Relaxed structures: TiMoSeS

Superlattices of TiMoSeS and TiWSeS were built with (0001) interfaces. Each has n planes of Mo and then n of W, and n was varied. Each stands free: its atoms and lattice relaxed, so the two kinds of layer share one in-plane lattice. The two pure crystals are given unstrained, in the same structure.

Ti2MoWSe2S2 (P3m1), 2 + 2 superlattice, unstable to distortion according to a learned potential, relaxed in PBEsol (Quantum ESPRESSO):
{"group": "P3m1", "cell": {"a": 3.25, "c": 26.45}, "sites": [["Mo", "1a", 0, 0, 0.7458], ["Mo", "1a", 0, 0, 0.9953], ["S", "1c", "2/3", "1/3", 0.1864], ["S", "1c", "2/3", "1/3", 0.437], ["S", "1c", "2/3", "1/3", 0.6872], ["S", "1c", "2/3", "1/3", 0.9366], ["Se", "1b", "1/3", "2/3", 0.0633], ["Se", "1b", "1/3", "2/3", 0.3135], ["Se", "1b", "1/3", "2/3", 0.564], ["Se", "1b", "1/3", "2/3", 0.8138], ["Ti", "1a", 0, 0, 0.1284], ["Ti", "1a", 0, 0, 0.3794], ["Ti", "1a", 0, 0, 0.63], ["Ti", "1a", 0, 0, 0.8791], ["W", "1a", 0, 0, 0.2449], ["W", "1a", 0, 0, 0.4954]]}
